Relaxed structures: GeS2

Biaxial strain was applied to GeS2 in the (001) plane. Positive strain is tensile. The atoms and the rest of the lattice relaxed, so that the only stress is the imposed one.

GeS2 (Ibam), -2.4% biaxial strain in the (001) plane, relaxed in r2SCAN+D3(BJ):
{"group": "Ibam", "cell": {"a": 5.796, "b": 8.702, "c": 5.86}, "sites": [["Ge", "4a", 0, 0, 0.25], ["S", "8j", 0.2156, 0.1282, 0]]}

GeS2 (Ibam), -2.4% biaxial strain in the (001) plane, relaxed in rVV10:
{"group": "Ibam", "cell": {"a": 5.658, "b": 8.782, "c": 5.961}, "sites": [["Ge", "4a", 0, 0, 0.25], ["S", "8j", 0.2255, 0.1293, 0.5]]}

GeS2 (Ibam), -1.2% biaxial strain in the (001) plane, relaxed in r2SCAN+D3(BJ):
{"group": "Ibam", "cell": {"a": 5.868, "b": 8.809, "c": 5.857}, "sites": [["Ge", "4a", 0, 0, 0.25], ["S", "8j", 0.2121, 0.1276, 0]]}

GeS2 (Ibam), -1.2% biaxial strain in the (001) plane, relaxed in rVV10:
{"group": "Ibam", "cell": {"a": 5.727, "b": 8.89, "c": 5.957}, "sites": [["Ge", "4a", 0, 0, 0.25], ["S", "8j", 0.2219, 0.1286, 0]]}

GeS2 (Ibam), +1.2% biaxial strain in the (001) plane, relaxed in r2SCAN+D3(BJ):
{"group": "Ibam", "cell": {"a": 6.01, "b": 9.023, "c": 5.854}, "sites": [["Ge", "4a", 0, 0, 0.25], ["S", "8j", 0.2053, 0.1262, 0]]}

GeS2 (Ibam), +1.2% biaxial strain in the (001) plane, relaxed in rVV10:
{"group": "Ibam", "cell": {"a": 5.866, "b": 9.106, "c": 5.951}, "sites": [["Ge", "4a", 0, 0, 0.25], ["S", "8j", 0.215, 0.1272, 0.5]]}

GeS2 (Ibam), +2.4% biaxial strain in the (001) plane, relaxed in r2SCAN+D3(BJ):
{"group": "Ibam", "cell": {"a": 6.081, "b": 9.13, "c": 5.852}, "sites": [["Ge", "4a", 0, 0, 0.25], ["S", "8j", 0.2021, 0.1254, 0.5]]}

GeS2 (Ibam), +2.4% biaxial strain in the (001) plane, relaxed in rVV10:
{"group": "Ibam", "cell": {"a": 5.936, "b": 9.214, "c": 5.948}, "sites": [["Ge", "4a", 0, 0, 0.25], ["S", "8j", 0.2117, 0.1264, 0]]}

GeS2 (Ibam), +2.4% biaxial strain in the (001) plane, other dimensions held, relaxed in r2SCAN+D3(BJ):
{"group": "Ibam", "cell": {"a": 6.081, "b": 9.13, "c": 5.855}, "sites": [["Ge", "4a", 0, 0, 0.25], ["S", "8j", 0.2021, 0.1254, 0.5]]}

GeS2 (Ibam), +2.4% biaxial strain in the (001) plane, other dimensions held, relaxed in rVV10:
{"group": "Ibam", "cell": {"a": 5.936, "b": 9.214, "c": 5.954}, "sites": [["Ge", "4a", 0, 0, 0.25], ["S", "8j", 0.2116, 0.1264, 0]]}
